Relaxed structures: Pt4GeSi3

The amount of In in Pt4GeSi3 was varied, by putting it in place of one Si atom (site 3 of 3) in cells of 32 and 16 atoms. In each cell the atoms and the lattice relaxed.

In substituting for Si (site 3 of 3) in Pt4GeSi3 (Pm), 8.33% In, relaxed in PBE (VASP):
32
Lattice="-5.7446 0 -6.1066 5.7288 0 -6.0918 5.7367 -7.3348 0.0074" pbc="T T T"
Pt 2.941 -5.501 -10.371
Pt 2.919 -1.836 -10.334
Si 1.004 -0.015 -9.655
Si 1.056 -3.684 -9.64
Si 4.661 -5.501 -8.631
Si -1.069 -1.832 -8.634
Si 4.668 -1.835 -8.627
Pt 2.879 -7.32 -8.062
Pt 2.879 -3.682 -8.062
Pt 2.786 -0.089 -8.037
Pt 5.63 -7.321 -7.298
Pt 5.63 -3.681 -7.298
Pt -0.025 -3.474 -7.187
Ge 1.754 -5.501 -6.675
Ge 7.59 -5.501 -6.682
Ge 1.853 -1.858 -6.576
Si 3.928 -7.293 -5.554
Si 3.928 -3.709 -5.554
Si -1.824 -3.645 -5.602
Si 3.913 -0.022 -5.595
Pt 5.837 -5.501 -4.924
Pt -0.024 -5.501 -4.838
Pt 5.752 -1.888 -4.794
Pt 0.015 -1.779 -4.801
Pt 2.794 -5.501 -4.341
Pt 2.927 -1.831 -4.234
Si 1.012 -3.652 -3.556
Si 6.8 -7.318 -3.533
In 4.684 -5.501 -2.457
Pt 2.794 -3.579 -1.938
Pt -0.017 -0.193 -1.088
Ge 1.861 -1.809 -0.477

In substituting for Si (site 3 of 3) in Pt4GeSi3 (Pm), 16.7% In, relaxed in PBE (VASP):
16
Lattice="-5.7569 3.6782 -0.0213 5.7569 3.6782 0.0213 -0.0223 3.6782 -6.1659" pbc="T T T"
Si 3.946 7.277 -5.619
Si -1.81 7.436 -5.641
Pt -0.046 5.517 -4.854
Pt 0.131 9.196 -4.911
Pt -2.779 5.517 -4.367
Pt 2.783 5.517 -4.385
Si 1.039 3.683 -3.585
Si 1.039 7.351 -3.585
Si -1.112 5.517 -2.578
In 4.68 5.517 -2.465
Pt 2.815 3.56 -1.969
Pt -2.942 3.797 -1.99
Pt -0.033 3.891 -1.124
Pt -0.033 7.143 -1.124
Ge 1.967 5.517 -0.557
Ge 1.689 1.839 -0.532
